Relaxed structures: GaAlO3

In GaAlO3, every Ga atom was replaced by Sc, Y or Bi. Each began in the structure of GaAlO3, and the atoms and the lattice relaxed within its symmetry.

YAlO3 (C2/m), unstable to distortion according to a learned potential, relaxed in PBE (VASP):
{"group": "C2/m", "cell": {"a": 11.39, "b": 3.187, "c": 6.873, "beta": 104.59}, "sites": [["Al", "4i", 0.1651, 0.5, 0.3569], ["O", "4i", 0.0094, 0.5, 0.2218], ["O", "4i", 0.1644, 0, 0.5188], ["O", "4i", 0.219, 0, 0.1637], ["Y", "4i", 0.1223, 0, 0.8314]]}
